Relaxed structures: W3Si

The amount of Ge in W3Si was varied, by putting it in place of one Si atom in cells of 32 and 16 atoms. In each cell the atoms and the lattice relaxed.

W3Si (Pm-3n), relaxed in LDA (GPAW):
{"group": "Pm-3n", "cell": {"a": 4.866}, "sites": [["Si", "2a", 0, 0, 0], ["W", "6c", 0, 0.5, 0.25]]}

W3Si (Pm-3n), relaxed in r2SCAN+SOC (our DFT code):
{"group": "Pm-3n", "cell": {"a": 4.914}, "sites": [["Si", "2a", 0, 0, 0], ["W", "6c", 0, 0.5, 0.25]]}

W3Si (Pm-3n), relaxed in HSE12+SOC (our DFT code):
{"group": "Pm-3n", "cell": {"a": 4.901}, "sites": [["Si", "2a", 0, 0, 0], ["W", "6c", 0, 0.5, 0.25]]}

Ge substituting for Si in W3Si (Pm-3n), 12.5% Ge, relaxed in r2SCAN (our DFT code):
{"group": "Im-3", "cell": {"a": 9.84}, "sites": [["Ge", "2a", 0, 0, 0], ["Si", "6b", 0, 0, 0.5], ["Si", "8c", 0.25, 0.25, 0.25], ["W", "24g", 0, 0.1255, 0.2519], ["W", "24g", 0, 0.3751, 0.2503]]}

Ge substituting for Si in W3Si (Pm-3n), 12.5% Ge, relaxed in PBEsol (our DFT code):
{"group": "Im-3", "cell": {"a": 9.811}, "sites": [["Ge", "2a", 0, 0, 0], ["Si", "6b", 0, 0, 0.5], ["Si", "8c", 0.25, 0.25, 0.25], ["W", "24g", 0, 0.1254, 0.2519], ["W", "24g", 0, 0.3751, 0.2503]]}

Ge substituting for Si in W3Si (Pm-3n), 12.5% Ge, relaxed in r2SCAN+SOC (our DFT code):
{"group": "Im-3", "cell": {"a": 9.84}, "sites": [["Ge", "2a", 0, 0, 0], ["Si", "6b", 0, 0, 0.5], ["Si", "8c", 0.25, 0.25, 0.25], ["W", "24g", 0, 0.1254, 0.2519], ["W", "24g", 0, 0.3751, 0.2503]]}

Ge substituting for Si in W3Si (Pm-3n), 12.5% Ge, relaxed in HSE06 (our DFT code):
{"group": "Im-3", "cell": {"a": 9.821}, "sites": [["Ge", "2a", 0, 0, 0], ["Si", "6b", 0, 0, 0.5], ["Si", "8c", 0.25, 0.25, 0.25], ["W", "24g", 0, 0.1254, 0.2518], ["W", "24g", 0, 0.3751, 0.2503]]}

Ge substituting for Si in W3Si (Pm-3n), 25% Ge, relaxed in r2SCAN (our DFT code):
{"group": "Fm-3", "cell": {"a": 9.85}, "sites": [["Ge", "4a", 0, 0, 0], ["Si", "4b", 0, 0, 0.5], ["Si", "8c", 0.25, 0.25, 0.25], ["W", "48h", 0, 0.1254, 0.2519]]}

Ge substituting for Si in W3Si (Pm-3n), 25% Ge, relaxed in PBEsol (our DFT code):
{"group": "Fm-3", "cell": {"a": 9.82}, "sites": [["Ge", "4a", 0, 0, 0], ["Si", "4b", 0, 0, 0.5], ["Si", "8c", 0.25, 0.25, 0.25], ["W", "48h", 0, 0.1253, 0.2518]]}

Ge substituting for Si in W3Si (Pm-3n), 25% Ge, relaxed in LDA (GPAW):
{"group": "Fm-3", "cell": {"a": 9.753}, "sites": [["Ge", "4a", 0, 0, 0], ["Si", "4b", 0, 0, 0.5], ["Si", "8c", 0.25, 0.25, 0.25], ["W", "48h", 0, 0.1253, 0.2517]]}

Ge substituting for Si in W3Si (Pm-3n), 25% Ge, relaxed in r2SCAN+SOC (our DFT code):
{"group": "Fm-3", "cell": {"a": 9.851}, "sites": [["Ge", "4a", 0, 0, 0], ["Si", "4b", 0, 0, 0.5], ["Si", "8c", 0.25, 0.25, 0.25], ["W", "48h", 0, 0.1253, 0.2519]]}

Ge substituting for Si in W3Si (Pm-3n), 25% Ge, relaxed in HSE12+SOC (our DFT code):
{"group": "Fm-3", "cell": {"a": 9.825}, "sites": [["Ge", "4a", 0, 0, 0], ["Si", "4b", 0, 0, 0.5], ["Si", "8c", 0.25, 0.25, 0.25], ["W", "48h", 0, 0.1253, 0.2519]]}

Ge substituting for Si in W3Si (Pm-3n), 25% Ge, relaxed in HSE06 (our DFT code):
{"group": "Fm-3", "cell": {"a": 9.832}, "sites": [["Ge", "4a", 0, 0, 0], ["Si", "4b", 0, 0, 0.5], ["Si", "8c", 0.25, 0.25, 0.25], ["W", "48h", 0, 0.1254, 0.2519]]}

Ge substituting for Si in W3Si (Pm-3n), 25% Ge, relaxed in AM05 (SIESTA):
{"group": "Fm-3", "cell": {"a": 9.832}, "sites": [["Ge", "4a", 0, 0, 0], ["Si", "4b", 0, 0, 0.5], ["Si", "8c", 0.25, 0.25, 0.25], ["W", "48h", 0, 0.1254, 0.252]]}
